Mg3Cd3Se2Te4 (P3m1)

The starting structure is that of CdTe (P6_3mc), with 1/3 of the Te replaced by Se and 1/2 of the Cd replaced by Mg in one ordered arrangement.

Structure relaxed by PBEsol in the program VASP. Relaxed separately: the hybrid HSE06 (VASP) and the machine-learned potential MACE-MPA-0.

Computing times, on virtual CPUs of a shared Intel Xeon server
Method | k-points | One run
PBEsol (VASP) | 6×6×1 | not given
r2SCAN (VASP) | 6×6×1 | not given
TASK (GPAW) | 6×6×1 | 4 min on 2 CPUs
HSE12s (VASP) | 4×4×1 | not given
HSE06 (VASP) | 4×4×1 | not given
MACE-MPA-0 | n/a | under 1 s on 1 CPU
One run is the wall time to compute the 12-atom cell from scratch, at fixed geometry with those k-points, plus any analysis of its bands, orbitals and charges, which differs between methods. Semilocal runs correct the energies, forces and stresses of HSE06 (VASP) for a coarse k-mesh, and a single run's time leaves them out.

Spin-orbit coupling is left out of the properties listed below, though the crystal holds Te. The HSE06 k-mesh is coarse, which can put its gap about 0.1 eV off.

The crystal is trigonal (P3m1). Its primitive cell in POSCAR format:
Mg3Cd3Se2Te4
1.0
4.4727 0 0
-2.2363 3.8734 0
0 0 21.7492
Mg Se Cd Te
3 2 3 4
Direct
0.6667 0.3333 0.1637
0.3333 0.6667 0.3377
0.6667 0.3333 0.4841
0.3333 0.6667 0.1355
0.3333 0.6667 0.4558
0.3333 0.6667 0.0139
0.3333 0.6667 0.6605
0.6667 0.3333 0.8369
0.6667 0.3333 0.2926
0.6667 0.3333 0.613
0.3333 0.6667 0.7899
0.6667 0.3333 0.9663

Property | Method and value
Band gap (eV) | PBEsol gives 0.90, HSE06 gives 1.75
Formation energy (eV/atom) | PBEsol gives −0.699, HSE06 gives −0.903, MACE-MPA-0 gives −0.778
Volume per atom (Å³) | PBEsol gives 31.40, HSE06 gives 32.02, MACE-MPA-0 gives 33.23
Bulk modulus (GPa) | PBEsol gives 41, MACE-MPA-0 gives 36

In PBEsol the gap is direct; the valence edge is mainly Te p. TASK in the program GPAW disagrees on the band gap, giving 2.55 eV.

At 0 K, PBEsol finds no imaginary vibration at the zone centre.